Relaxed structures: Cr23C6

In Cr23C6, one Cr atom in 23 (12-fold site) was replaced by Li or Ge. All runs used one cell of 29 atoms, in which the atoms and the lattice relaxed.

Cr23C6 (Fm-3m), relaxed in vdW-DF3-opt2 (Quantum ESPRESSO):
{"group": "Fm-3m", "cell": {"a": 10.481}, "sites": [["C", "24e", 0, 0, 0.2769], ["Cr", "4a", 0, 0, 0], ["Cr", "8c", 0.25, 0.25, 0.25], ["Cr", "32f", 0.119, 0.119, 0.381], ["Cr", "48h", 0, 0.1698, 0.1698]]}

Cr23C6 (Fm-3m), relaxed in LDA (our DFT code):
{"group": "Fm-3m", "cell": {"a": 10.348}, "sites": [["C", "24e", 0, 0, 0.2765], ["Cr", "4a", 0, 0, 0], ["Cr", "8c", 0.25, 0.25, 0.25], ["Cr", "32f", 0.119, 0.119, 0.381], ["Cr", "48h", 0, 0.1697, 0.1697]]}

Li substituting for Cr (12-fold site) in Cr23C6 (Fm-3m), 1 in 23, relaxed in r2SCAN (our DFT code):
{"group": "Fm-3m", "cell": {"a": 10.476}, "sites": [["C", "24e", 0, 0, 0.276], ["Cr", "8c", 0.25, 0.25, 0.25], ["Cr", "32f", 0.1194, 0.1194, 0.3806], ["Cr", "48h", 0, 0.173, 0.173], ["Li", "4a", 0, 0, 0]]}

Li substituting for Cr (12-fold site) in Cr23C6 (Fm-3m), 1 in 23, relaxed in PBEsol (Quantum ESPRESSO):
{"group": "Fm-3m", "cell": {"a": 10.425}, "sites": [["C", "24e", 0, 0, 0.2746], ["Cr", "8c", 0.25, 0.25, 0.25], ["Cr", "32f", 0.1189, 0.1189, 0.3811], ["Cr", "48h", 0, 0.1724, 0.1724], ["Li", "4a", 0, 0, 0]]}

Li substituting for Cr (12-fold site) in Cr23C6 (Fm-3m), 1 in 23, relaxed in vdW-DF3-opt2 (Quantum ESPRESSO):
{"group": "Fm-3m", "cell": {"a": 10.473}, "sites": [["C", "24e", 0, 0, 0.275], ["Cr", "8c", 0.25, 0.25, 0.25], ["Cr", "32f", 0.1192, 0.1192, 0.3808], ["Cr", "48h", 0, 0.1723, 0.1723], ["Li", "4a", 0, 0, 0]]}

Li substituting for Cr (12-fold site) in Cr23C6 (Fm-3m), 1 in 23, relaxed in LDA (our DFT code):
{"group": "Fm-3m", "cell": {"a": 10.338}, "sites": [["C", "24e", 0, 0, 0.2746], ["Cr", "8c", 0.25, 0.25, 0.25], ["Cr", "32f", 0.1191, 0.1191, 0.3809], ["Cr", "48h", 0, 0.1723, 0.1723], ["Li", "4a", 0, 0, 0]]}

Li substituting for Cr (12-fold site) in Cr23C6 (Fm-3m), 1 in 23, relaxed in r2SCAN+rVV10 (our DFT code):
{"group": "Fm-3m", "cell": {"a": 10.455}, "sites": [["C", "24e", 0, 0, 0.276], ["Cr", "8c", 0.25, 0.25, 0.25], ["Cr", "32f", 0.1194, 0.1194, 0.3806], ["Cr", "48h", 0, 0.1729, 0.1729], ["Li", "4a", 0, 0, 0]]}

Li substituting for Cr (12-fold site) in Cr23C6 (Fm-3m), 1 in 23, relaxed in HSE03 (our DFT code):
{"group": "Fm-3m", "cell": {"a": 10.403}, "sites": [["C", "24e", 0, 0, 0.2771], ["Cr", "8c", 0.25, 0.25, 0.25], ["Cr", "32f", 0.1198, 0.1198, 0.3802], ["Cr", "48h", 0, 0.1746, 0.1746], ["Li", "4a", 0, 0, 0]]}

Li substituting for Cr (12-fold site) in Cr23C6 (Fm-3m), 1 in 23, relaxed in HSE06 (our DFT code):
{"group": "Fm-3m", "cell": {"a": 10.397}, "sites": [["C", "24e", 0, 0, 0.2774], ["Cr", "8c", 0.25, 0.25, 0.25], ["Cr", "32f", 0.1199, 0.1199, 0.3801], ["Cr", "48h", 0, 0.1749, 0.1749], ["Li", "4a", 0, 0, 0]]}

Ge substituting for Cr (12-fold site) in Cr23C6 (Fm-3m), 1 in 23, relaxed in r2SCAN (our DFT code):
{"group": "Fm-3m", "cell": {"a": 10.505}, "sites": [["C", "24e", 0, 0, 0.2822], ["Cr", "8c", 0.25, 0.25, 0.25], ["Cr", "32f", 0.1199, 0.1199, 0.3801], ["Cr", "48h", 0, 0.1711, 0.1711], ["Ge", "4a", 0, 0, 0]]}

Ge substituting for Cr (12-fold site) in Cr23C6 (Fm-3m), 1 in 23, relaxed in PBEsol (Quantum ESPRESSO):
{"group": "Fm-3m", "cell": {"a": 10.455}, "sites": [["C", "24e", 0, 0, 0.2801], ["Cr", "8c", 0.25, 0.25, 0.25], ["Cr", "32f", 0.1194, 0.1194, 0.3806], ["Cr", "48h", 0, 0.1711, 0.1711], ["Ge", "4a", 0, 0, 0]]}

Ge substituting for Cr (12-fold site) in Cr23C6 (Fm-3m), 1 in 23, relaxed in vdW-DF3-opt2 (Quantum ESPRESSO):
{"group": "Fm-3m", "cell": {"a": 10.505}, "sites": [["C", "24e", 0, 0, 0.2807], ["Cr", "8c", 0.25, 0.25, 0.25], ["Cr", "32f", 0.1197, 0.1197, 0.3803], ["Cr", "48h", 0, 0.1711, 0.1711], ["Ge", "4a", 0, 0, 0]]}

Ge substituting for Cr (12-fold site) in Cr23C6 (Fm-3m), 1 in 23, relaxed in LDA (our DFT code):
{"group": "Fm-3m", "cell": {"a": 10.371}, "sites": [["C", "24e", 0, 0, 0.2801], ["Cr", "8c", 0.25, 0.25, 0.25], ["Cr", "32f", 0.1196, 0.1196, 0.3804], ["Cr", "48h", 0, 0.1711, 0.1711], ["Ge", "4a", 0, 0, 0]]}

Ge substituting for Cr (12-fold site) in Cr23C6 (Fm-3m), 1 in 23, relaxed in r2SCAN+rVV10 (our DFT code):
{"group": "Fm-3m", "cell": {"a": 10.484}, "sites": [["C", "24e", 0, 0, 0.2821], ["Cr", "8c", 0.25, 0.25, 0.25], ["Cr", "32f", 0.12, 0.12, 0.38], ["Cr", "48h", 0, 0.1712, 0.1712], ["Ge", "4a", 0, 0, 0]]}

Ge substituting for Cr (12-fold site) in Cr23C6 (Fm-3m), 1 in 23, relaxed in HSE03 (our DFT code):
{"group": "Fm-3m", "cell": {"a": 10.428}, "sites": [["C", "24e", 0, 0, 0.2835], ["Cr", "8c", 0.25, 0.25, 0.25], ["Cr", "32f", 0.1201, 0.1201, 0.3799], ["Cr", "48h", 0, 0.1718, 0.1718], ["Ge", "4a", 0, 0, 0]]}

Ge substituting for Cr (12-fold site) in Cr23C6 (Fm-3m), 1 in 23, relaxed in HSE06 (our DFT code):
{"group": "Fm-3m", "cell": {"a": 10.421}, "sites": [["C", "24e", 0, 0, 0.2838], ["Cr", "8c", 0.25, 0.25, 0.25], ["Cr", "32f", 0.1201, 0.1201, 0.3799], ["Cr", "48h", 0, 0.1718, 0.1718], ["Ge", "4a", 0, 0, 0]]}
